Relaxed structures: CdS

In CdS, a fraction x of the Cd atoms was replaced by Mg. Every composition used one cell of 12 atoms with 6 of these sites, and the atoms and the lattice relaxed.

CdS (P63mc), relaxed in PBEsol+D3 (SIESTA):
{"group": "P6_3mc", "cell": {"a": 4.115, "c": 6.652}, "sites": [["Cd", "2b", "1/3", "2/3", 0.0007], ["S", "2b", "1/3", "2/3", 0.6223]]}

MgCd5S6 (P31m), relaxed in PBEsol (VASP):
{"group": "P31m", "cell": {"a": 7.116, "c": 6.681}, "sites": [["Cd", "2b", "1/3", "2/3", 0.4989], ["Cd", "3c", 0, 0.3307, 0.0013], ["Mg", "1a", 0, 0, 0.4994], ["S", "1a", 0, 0, 0.8658], ["S", "2b", "1/3", "2/3", 0.8779], ["S", "3c", 0, 0.3251, 0.3798]]}

MgCd5S6 (P31m), relaxed in PBEsol+D3 (SIESTA):
{"group": "P31m", "cell": {"a": 7.097, "c": 6.62}, "sites": [["Cd", "2b", "1/3", "2/3", 0.4975], ["Cd", "3c", 0, 0.6689, 0.0005], ["Mg", "1a", 0, 0, 0.4991], ["S", "1a", 0, 0, 0.8674], ["S", "2b", "1/3", "2/3", 0.8785], ["S", "3c", 0, 0.6745, 0.3807]]}

Mg2CdS3 (Cmc21), relaxed in PBEsol (VASP):
{"group": "Cmc2_1", "cell": {"a": 12.149, "b": 7.016, "c": 6.543}, "sites": [["Cd", "4a", 0, 0.3296, 0.9992], ["Mg", "8b", 0.1679, 0.1662, 0.4992], ["S", "4a", 0, 0.3258, 0.3866], ["S", "8b", 0.1711, 0.1615, 0.8734]]}

Mg2CdS3 (Cmc21), relaxed in PBEsol+D3 (SIESTA):
{"group": "Cmc2_1", "cell": {"a": 12.149, "b": 7.018, "c": 6.518}, "sites": [["Cd", "4a", 0, 0.33, 0.0021], ["Mg", "8b", 0.1676, 0.1666, 0.5009], ["S", "4a", 0, 0.3265, 0.6138], ["S", "8b", 0.1709, 0.1616, 0.1256]]}

Mg5CdS6 (P31m), relaxed in PBEsol (VASP):
{"group": "P31m", "cell": {"a": 6.992, "c": 6.484}, "sites": [["Cd", "1a", 0, 0, 0.0005], ["Mg", "2b", "1/3", "2/3", 0.0005], ["Mg", "3c", 0, 0.6643, 0.5026], ["S", "1a", 0, 0, 0.6094], ["S", "2b", "1/3", "2/3", 0.6227], ["S", "3c", 0, 0.6578, 0.1246]]}

Mg5CdS6 (P31m), relaxed in PBEsol+D3 (SIESTA):
{"group": "P31m", "cell": {"a": 6.999, "c": 6.473}, "sites": [["Cd", "1a", 0, 0, 0.0014], ["Mg", "2b", "1/3", "2/3", 0.0005], ["Mg", "3c", 0, 0.6648, 0.503], ["S", "1a", 0, 0, 0.61], ["S", "2b", "1/3", "2/3", 0.622], ["S", "3c", 0, 0.6584, 0.1242]]}

MgS (P63mc), relaxed in PBEsol+D3 (SIESTA):
{"group": "P6_3mc", "cell": {"a": 4.032, "c": 6.425}, "sites": [["Mg", "2b", "1/3", "2/3", 0.5026], ["S", "2b", "1/3", "2/3", 0.1204]]}
